Computed properties of Pb4MoWO10 (Cm)

Pb4MoWO10 was derived from Pb2MoO5 (C2/m) by replacing 50% of the Mo by W in an ordered pattern.

Method
We optimised the atoms and lattice with plane-wave PBE in VASP, keeping the symmetry. We then ran the hybrid HSE06@PBE (GPAW) on the result. For comparison we relaxed it with the machine-learned potential SevenNet-0.

Computing times, on virtual CPUs of a shared server
Method | k-points | One run
PBE (VASP) | 5×5×4 | not given
r2SCAN (VASP) | 5×5×4 | not given
HSE06@PBE (GPAW) | 3×3×2 | 7.8 min on 8 CPUs
SevenNet-0 | n/a | under 1 s on 1 CPU
One run is the wall time to compute the 16-atom cell from scratch, at fixed geometry with those k-points, plus any analysis of its bands, orbitals and charges, which differs between methods.

The HSE06@PBE k-mesh misses a band edge, which was reached by a step of 0.11 eV along the PBE bands. Spin-orbit coupling is left out of the properties listed below, though the crystal holds Pb and W.

Structure
The crystal is monoclinic (Cm). Its primitive cell in extended XYZ format, in Å:
16
Lattice="-2.9753 -2.6946 6.6752 2.9753 -2.6946 6.6752 0 7.5265 0.0139" pbc="T T T"
O -1.473 -2.692 6.671
O 1.473 -2.692 6.671
O 0 -1.497 9.291
O 0 3.623 4.059
O -1.554 2.302 8.623
O -1.538 -0.176 4.751
O 0 -0.329 12.028
O 0 2.48 1.347
O 1.554 2.302 8.623
O 1.538 -0.176 4.751
W 0 -1.862 11.052
Mo 0 3.998 2.317
Pb 0 -0.868 6.811
Pb 0 3.02 6.55
Pb 0 0.061 1.789
Pb 0 2.079 11.565

Properties
Property | Method and value
Band gap (eV) | PBE gives 3.04, HSE06@PBE gives 4.24
Formation energy (eV/atom) | PBE gives −1.728
Volume per atom (Å³) | PBE gives 18.70, SevenNet-0 gives 18.77
Harmonic-mean electron mass (m_e) | PBE gives 1.235

In PBE the gap is indirect; the valence edge is mainly O p and Pb s; the conduction edge is mainly Mo d and Pb p. r2SCAN in the program VASP disagrees on the volume per atom, giving 17.29 Å³.

Stability
At 0 K, SevenNet-0 finds it unstable, with imaginary vibration at the zone centre (down to 30i cm⁻¹).